Cubic Hf6WSi from first principles

This crystal was built from V6WSi (Pm-3) by replacing V by Hf.

How was it computed?
r2SCAN: meta-GGA DFT, gave the structure
HSE06: hybrid DFT, relaxed for itself
PBEsol: plane-wave DFT, relaxed for itself
SevenNet-0: machine-learned potential, relaxed for itself

Computing times, on virtual CPUs of a shared AMD EPYC server
Method | k-points | One run
r2SCAN | 8×8×8 | 64 s on 1 CPU
PBEsol | 8×8×8 | 41 s on 1 CPU
r2SCAN+rVV10 | 8×8×8 | 50 s on 1 CPU
HSE06 | 7×7×7 | 77 s on 12 CPUs
HSEsol | 7×7×7 | 33 s on 12 CPUs
SevenNet-0 | n/a | under 1 s on 1 CPU
One run is the wall time to compute the 8-atom cell from scratch, at fixed geometry with those k-points, plus any analysis of its bands, orbitals and charges, which differs between methods.

HSE06 tends to make a metal's bands too wide and its moments too large, so a GGA is often nearer to measurement. The density of states is a broadened average over interpolated bands, and can be 20% or more from the value at the Fermi level itself.

Where are the atoms?
Cubic, Pm-3 (No. 200), with a = 5.417 Å
Si 1b (1/2, 1/2, 1/2)
Hf 6f (0, 1/2, 0.248)
W 1a (0, 0, 0)

What is known of its stability?
At 0 K, r2SCAN finds a vibration that is very soft or unstable.

What does the calculation predict?
Property | Method and value
Formation energy (eV/atom) | r2SCAN gives −0.002, HSE06 gives 0.061, PBEsol gives −0.048, SevenNet-0 gives −0.186
Volume per atom (Å³) | r2SCAN gives 19.87, HSE06 gives 20.31, PBEsol gives 19.21, SevenNet-0 gives 19.49
Bulk modulus (GPa) | HSE06 gives 115, SevenNet-0 gives 127
Density of states at E_F (states/eV per atom) | r2SCAN gives 1.47, HSE06 gives 1.11, PBEsol gives 1.46
Highest phonon at Γ (cm⁻¹) | PBEsol gives 208, SevenNet-0 gives 163

It has no band gap in r2SCAN, and the states at the Fermi level are mainly Hf d. It has none in HSE06 or HSEsol either.